Computed properties of In4Sn3PbTe4 (Pm)

This crystal was modelled from InGeTe (R-3m) by replacing 25% of the Ge by Pb in an ordered pattern, then replacing Ge by Sn.

Method
Our DFT code relaxed the cell in r2SCAN+D3(BJ), with our DFT code's soft PAW datasets, plane waves to 500 eV, Gaussian smearing of 0.1 eV. That geometry also served for the hybrid HISS (our DFT code). A copy was also relaxed with rVV10 (our DFT code).

Computing times, on virtual CPUs of a shared AMD EPYC server
Method | k-points | One run
r2SCAN+D3(BJ) (our DFT code) | 7×4×3 | 1.7 min on 2 CPUs
r2SCAN+D3(BJ) (VASP) | 7×4×3 | not given
rVV10 (our DFT code) | 7×4×3 | 87 s on 2 CPUs
HISS (our DFT code) | 4×3×2 | 2.2 min on 2 CPUs
One run is the wall time to compute the 12-atom cell from scratch, at fixed geometry with those k-points, plus any analysis of its bands, orbitals and charges, which differs between methods.

Spin-orbit coupling is left out of the properties listed below, though the crystal holds Pb and Te. HISS is a doubly range-separated hybrid on PBE, with exact exchange only at middle range.

Structure
The crystal is monoclinic (Pm). Its primitive cell in POSCAR format:
In4Sn3PbTe4
1.0
-4.4823 0 0
0 -7.7594 0.0045
0 2.5945 12.569
Pb Sn In Te
1 3 4 4
Direct
0 0.1811 0.5428
0.5 0.6797 0.5398
0.5 0.3222 0.4562
0 0.8158 0.4582
0 0.2568 0.7692
0.5 0.7538 0.7625
0.5 0.2459 0.2341
0 0.7441 0.2358
0.5 0.8777 0.1347
0 0.3778 0.132
0 0.6254 0.8666
0.5 0.1196 0.8681

Properties
Property | Method and value
Band gap (eV) | r2SCAN+D3(BJ) gives 0.00, HISS gives 0.32, rVV10 gives 0.00
Formation energy (eV/atom) | r2SCAN+D3(BJ) gives −0.251, rVV10 gives −0.138
Volume per atom (Å³) | r2SCAN+D3(BJ) gives 36.43, rVV10 gives 38.13

It has no band gap in r2SCAN+D3(BJ).